Relaxed structures from a DFT study of Mg on C's site in C (Fd-3m)

They can include metastable forms, forms that only their symmetry keeps from distorting, and reference structures, such as a clean host or a free molecule. Many lattices were held, and may come from another functional.

A supercell with the defect (63 C and 1 Mg atoms, charge +1, net moment 3 μB), relaxed in r2SCAN:
64
Lattice="0 0 7.1222 0 -7.1222 0 7.1222 0 0" pbc="T T T"
Mg 0.446 -6.677 0.445
C 4.007 -6.677 0.445
C 2.25 -4.873 0.436
C 0.446 -3.116 0.445
C 4.007 -3.116 0.445
C 5.765 -1.359 0.436
C 5.765 -4.873 0.454
C 2.25 -1.359 0.454
C 3.122 -5.789 1.333
C 1.334 -4.002 1.333
C 4.875 -3.984 1.337
C 3.139 -2.248 1.337
C 6.681 -2.23 1.333
C 4.893 -0.443 1.333
C 6.495 -5.604 1.519
C 1.52 -0.628 1.519
C 2.25 -6.686 2.249
C 5.765 -6.668 2.249
C 0.437 -4.873 2.249
C 4.001 -4.894 2.228
C 2.229 -3.123 2.228
C 5.786 -3.109 2.228
C 0.456 -1.359 2.249
C 4.014 -1.338 2.228
C 1.334 -5.789 3.12
C 4.875 -5.785 3.138
C 3.116 -4.008 3.115
C 6.676 -3.984 3.138
C 1.339 -2.248 3.138
C 4.899 -2.224 3.115
C 3.139 -0.447 3.138
C 6.681 -0.443 3.12
C 0.446 -6.677 4.006
C 4.007 -6.677 4.006
C 2.229 -4.894 4
C 5.786 -4.894 4.013
C 0.446 -3.116 4.006
C 4.007 -3.116 4.006
C 2.229 -1.338 4.013
C 5.786 -1.338 4
C 3.139 -5.785 4.874
C 6.681 -5.789 4.892
C 1.339 -3.984 4.874
C 4.899 -4.008 4.898
C 3.116 -2.224 4.898
C 6.676 -2.248 4.874
C 1.334 -0.443 4.892
C 4.875 -0.447 4.874
C 2.25 -6.668 5.763
C 5.765 -6.686 5.763
C 0.456 -4.873 5.763
C 4.014 -4.894 5.785
C 2.229 -3.109 5.785
C 5.786 -3.123 5.785
C 0.437 -1.359 5.763
C 4.001 -1.338 5.785
C 1.52 -5.604 6.494
C 6.495 -0.629 6.494
C 4.893 -5.789 6.68
C 3.139 -3.984 6.675
C 6.681 -4.002 6.68
C 1.334 -2.23 6.68
C 4.875 -2.248 6.675
C 3.122 -0.443 6.68

A supercell with the defect (215 C and 1 Mg atoms, charge +1, net moment 3 μB), relaxed in r2SCAN:
216
Lattice="0 0 10.6834 0 -10.6834 0 10.6834 0 0" pbc="T T T"
C 4.013 -10.239 0.445
C 7.561 -10.238 0.445
C 5.787 -8.455 0.445
C 2.254 -8.429 0.434
C 0.445 -6.67 0.445
C 4.021 -6.663 0.445
C 7.553 -6.663 0.445
C 2.228 -4.897 0.445
C 5.787 -4.897 0.445
C 9.346 -4.897 0.445
C 0.445 -3.122 0.445
C 4.021 -3.131 0.445
C 7.553 -3.13 0.445
C 9.32 -1.364 0.434
C 5.787 -1.338 0.445
Mg 0.439 -10.233 0.451
C 9.319 -8.428 0.455
C 2.254 -1.364 0.457
C 3.126 -9.35 1.333
C 6.672 -9.346 1.338
C 1.333 -7.557 1.333
C 4.899 -7.564 1.336
C 8.424 -7.534 1.342
C 3.119 -5.784 1.336
C 6.67 -5.78 1.337
C 10.236 -5.782 1.338
C 1.338 -4.011 1.338
C 4.903 -4.013 1.336
C 8.454 -4.009 1.336
C 3.149 -2.259 1.341
C 6.674 -2.229 1.336
C 10.241 -2.236 1.333
C 4.901 -0.447 1.338
C 8.447 -0.443 1.333
C 10.046 -9.155 1.528
C 1.52 -0.63 1.52
C 5.787 -10.238 2.228
C 4.008 -8.457 2.226
C 7.553 -8.451 2.233
C 2.227 -6.675 2.227
C 5.785 -6.674 2.228
C 9.341 -6.663 2.233
C 0.445 -4.897 2.228
C 4.009 -4.899 2.228
C 7.565 -4.895 2.228
C 2.233 -3.13 2.232
C 5.789 -3.119 2.228
C 9.347 -3.118 2.226
C 4.02 -1.342 2.232
C 7.565 -1.337 2.227
C 2.254 -10.25 2.254
C 9.319 -10.228 2.255
C 0.435 -8.428 2.255
C 0.457 -1.364 2.254
C 1.333 -9.35 3.127
C 4.899 -9.347 3.119
C 8.424 -9.342 3.149
C 3.116 -7.568 3.116
C 6.67 -7.562 3.121
C 10.232 -7.534 3.149
C 1.336 -5.784 3.119
C 4.896 -5.787 3.118
C 8.453 -5.78 3.121
C 3.121 -4.013 3.121
C 6.677 -4.006 3.118
C 10.238 -4.009 3.119
C 1.342 -2.258 3.149
C 4.903 -2.231 3.121
C 8.458 -2.225 3.116
C 3.149 -0.451 3.149
C 6.674 -0.446 3.119
C 10.241 -0.443 3.127
C 0.445 -10.238 4.013
C 4.021 -10.239 4.02
C 7.553 -10.238 4.021
C 2.227 -8.457 4.008
C 5.785 -8.455 4.009
C 9.341 -8.451 4.02
C 0.445 -6.663 4.021
C 4.007 -6.677 4.006
C 7.565 -6.675 4.009
C 2.228 -4.899 4.009
C 5.787 -4.897 4.007
C 9.346 -4.895 4.009
C 0.445 -3.13 4.02
C 4.009 -3.119 4.009
C 7.567 -3.116 4.006
C 2.233 -1.342 4.02
C 5.789 -1.338 4.009
C 9.347 -1.337 4.008
C 3.119 -9.348 4.899
C 6.67 -9.347 4.903
C 10.236 -9.346 4.902
C 1.336 -7.564 4.899
C 4.896 -7.566 4.896
C 8.453 -7.562 4.904
C 3.118 -5.787 4.896
C 6.676 -5.786 4.898
C 10.237 -5.78 4.903
C 1.337 -4.013 4.903
C 4.898 -4.008 4.898
C 8.456 -4.006 4.896
C 3.121 -2.231 4.903
C 6.677 -2.227 4.896
C 10.238 -2.229 4.899
C 1.338 -0.447 4.901
C 4.903 -0.447 4.903
C 8.454 -0.446 4.899
C 2.228 -10.238 5.787
C 5.787 -10.238 5.787
C 9.346 -10.238 5.787
C 0.445 -8.455 5.787
C 4.009 -8.455 5.785
C 7.565 -8.455 5.789
C 2.228 -6.674 5.785
C 5.787 -6.676 5.787
C 9.346 -6.674 5.789
C 0.445 -4.897 5.787
C 4.008 -4.897 5.787
C 7.566 -4.897 5.787
C 2.228 -3.119 5.789
C 5.787 -3.117 5.787
C 9.346 -3.119 5.785
C 0.445 -1.338 5.787
C 4.009 -1.338 5.789
C 7.565 -1.338 5.785
C 1.338 -9.346 6.672
C 4.903 -9.347 6.671
C 8.454 -9.347 6.675
C 3.121 -7.563 6.67
C 6.677 -7.566 6.677
C 10.238 -7.564 6.675
C 1.337 -5.78 6.67
C 4.898 -5.786 6.676
C 8.456 -5.787 6.677
C 3.118 -4.006 6.677
C 6.676 -4.008 6.676
C 10.237 -4.013 6.671
C 1.336 -2.229 6.675
C 4.896 -2.227 6.677
C 8.453 -2.231 6.67
C 3.119 -0.446 6.675
C 6.67 -0.447 6.67
C 10.236 -0.447 6.672
C 0.445 -10.239 7.561
C 4.021 -10.238 7.553
C 7.553 -10.239 7.553
C 2.233 -8.451 7.554
C 5.789 -8.455 7.564
C 9.347 -8.457 7.565
C 0.445 -6.663 7.553
C 4.009 -6.675 7.565
C 7.567 -6.677 7.567
C 2.228 -4.895 7.564
C 5.787 -4.897 7.566
C 9.346 -4.899 7.564
C 0.445 -3.131 7.553
C 4.007 -3.116 7.567
C 7.565 -3.119 7.565
C 2.227 -1.337 7.565
C 5.785 -1.338 7.564
C 9.342 -1.342 7.554
C 10.241 -9.35 8.447
C 3.149 -9.343 8.425
C 1.342 -7.535 8.425
C 10.233 -2.259 8.425
C 8.425 -0.451 8.425
C 1.333 -0.443 8.447
C 6.674 -9.348 8.454
C 4.903 -7.563 8.453
C 8.458 -7.568 8.458
C 3.121 -5.78 8.453
C 6.677 -5.787 8.456
C 10.238 -5.784 8.454
C 1.336 -4.009 8.454
C 4.896 -4.006 8.456
C 8.453 -4.013 8.453
C 3.116 -2.225 8.458
C 6.67 -2.231 8.453
C 4.899 -0.446 8.454
C 2.254 -10.227 9.319
C 5.787 -10.238 9.345
C 9.32 -10.25 9.319
C 4.02 -8.451 9.341
C 7.565 -8.457 9.347
C 0.457 -8.429 9.319
C 2.233 -6.663 9.341
C 5.789 -6.674 9.345
C 9.347 -6.675 9.347
C 0.445 -4.897 9.345
C 4.009 -4.895 9.345
C 7.565 -4.899 9.345
C 2.227 -3.118 9.347
C 5.785 -3.119 9.345
C 9.342 -3.13 9.341
C 0.434 -1.364 9.319
C 4.008 -1.337 9.347
C 7.554 -1.342 9.341
C 1.52 -9.164 10.054
C 10.054 -0.63 10.053
C 8.447 -9.35 10.24
C 4.901 -9.346 10.236
C 6.674 -7.564 10.238
C 10.241 -7.557 10.24
C 3.149 -7.535 10.232
C 1.338 -5.782 10.236
C 4.903 -5.78 10.237
C 8.454 -5.784 10.238
C 3.119 -4.009 10.238
C 6.67 -4.013 10.237
C 10.236 -4.011 10.236
C 8.425 -2.259 10.232
C 1.333 -2.236 10.24
C 4.899 -2.229 10.238
C 3.126 -0.443 10.24
C 6.672 -0.447 10.236

A supercell with the defect (63 C and 1 Mg atoms, charge +1, net moment 3 μB), relaxed in HSE06 with r2SCAN's correction to the forces for the k-mesh:
64
Lattice="0 0 7.0868 0 -7.0868 0 7.0868 0 0" pbc="T T T"
Mg 0.451 -6.652 0.435
C 3.987 -6.644 0.442
C 2.24 -4.847 0.436
C 0.443 -3.101 0.442
C 3.987 -3.101 0.443
C 2.24 -1.354 0.45
C 5.733 -1.354 0.436
C 5.735 -4.849 0.45
C 3.104 -5.759 1.328
C 1.325 -3.981 1.328
C 4.85 -3.964 1.331
C 3.122 -2.236 1.332
C 6.645 -2.218 1.328
C 4.867 -0.44 1.328
C 6.464 -5.578 1.509
C 1.514 -0.628 1.518
C 2.24 -6.651 2.239
C 5.735 -6.636 2.238
C 3.981 -4.871 2.216
C 0.436 -4.849 2.238
C 2.218 -3.107 2.216
C 5.757 -3.096 2.216
C 0.45 -1.354 2.239
C 3.993 -1.332 2.216
C 1.325 -5.759 3.106
C 4.85 -5.755 3.123
C 3.098 -3.986 3.1
C 6.641 -3.964 3.123
C 1.33 -2.236 3.124
C 4.872 -2.213 3.1
C 3.122 -0.444 3.124
C 6.645 -0.44 3.106
C 0.443 -6.644 3.986
C 3.987 -6.644 3.985
C 2.218 -4.87 3.979
C 5.757 -4.871 3.991
C 0.443 -3.101 3.985
C 3.987 -3.101 3.986
C 2.217 -1.332 3.992
C 5.756 -1.332 3.979
C 3.122 -5.755 4.851
C 6.645 -5.759 4.869
C 1.33 -3.963 4.851
C 4.872 -3.986 4.874
C 3.098 -2.212 4.874
C 6.641 -2.236 4.851
C 1.325 -0.439 4.869
C 4.849 -0.444 4.851
C 5.733 -6.651 5.733
C 2.24 -6.637 5.732
C 0.45 -4.847 5.733
C 0.436 -1.354 5.732
C 3.993 -4.87 5.755
C 2.217 -3.095 5.755
C 5.756 -3.107 5.755
C 3.981 -1.332 5.755
C 1.514 -5.569 6.458
C 6.455 -0.628 6.458
C 4.867 -5.759 6.647
C 3.122 -3.963 6.643
C 6.645 -3.981 6.647
C 1.325 -2.218 6.647
C 4.849 -2.236 6.643
C 3.104 -0.439 6.647

A supercell with the defect (63 C and 1 Mg atoms, charge +1, net moment 3 μB), relaxed in PBEsol with r2SCAN's correction to the forces for the k-mesh:
64
Lattice="0 0 7.1099 0 -7.1099 0 7.1099 0 0" pbc="T T T"
Mg 0.463 -6.684 0.426
C 4 -6.666 0.444
C 2.246 -4.863 0.437
C 0.444 -3.111 0.444
C 4 -3.112 0.445
C 5.752 -1.358 0.437
C 5.756 -4.868 0.453
C 2.246 -1.357 0.453
C 3.114 -5.778 1.332
C 1.329 -3.993 1.333
C 4.866 -3.977 1.337
C 3.132 -2.243 1.338
C 6.666 -2.225 1.332
C 4.882 -0.441 1.333
C 6.492 -5.603 1.507
C 1.522 -0.633 1.529
C 2.246 -6.673 2.247
C 5.756 -6.657 2.242
C 0.436 -4.868 2.242
C 3.995 -4.887 2.223
C 2.224 -3.117 2.224
C 5.775 -3.106 2.223
C 0.452 -1.358 2.247
C 4.006 -1.336 2.224
C 1.329 -5.777 3.116
C 4.866 -5.773 3.133
C 3.109 -3.999 3.111
C 6.662 -3.977 3.133
C 1.334 -2.244 3.135
C 4.888 -2.22 3.111
C 3.132 -0.446 3.135
C 6.666 -0.441 3.116
C 0.444 -6.666 3.999
C 4 -6.665 3.998
C 2.224 -4.886 3.993
C 5.775 -4.887 4.004
C 0.444 -3.112 3.998
C 4 -3.111 3.999
C 2.224 -1.335 4.006
C 5.775 -1.336 3.993
C 3.132 -5.772 4.866
C 6.666 -5.778 4.885
C 1.334 -3.975 4.866
C 4.888 -3.999 4.89
C 3.108 -2.219 4.891
C 6.661 -2.243 4.866
C 1.329 -0.44 4.885
C 4.863 -0.446 4.866
C 2.246 -6.657 5.753
C 5.752 -6.673 5.752
C 0.452 -4.863 5.752
C 4.006 -4.886 5.774
C 2.224 -3.104 5.774
C 5.775 -3.117 5.774
C 0.436 -1.357 5.753
C 3.993 -1.335 5.774
C 1.522 -5.581 6.477
C 6.47 -0.633 6.477
C 4.882 -5.777 6.669
C 3.132 -3.975 6.664
C 6.666 -3.993 6.669
C 1.329 -2.225 6.67
C 4.863 -2.244 6.664
C 3.113 -0.44 6.67
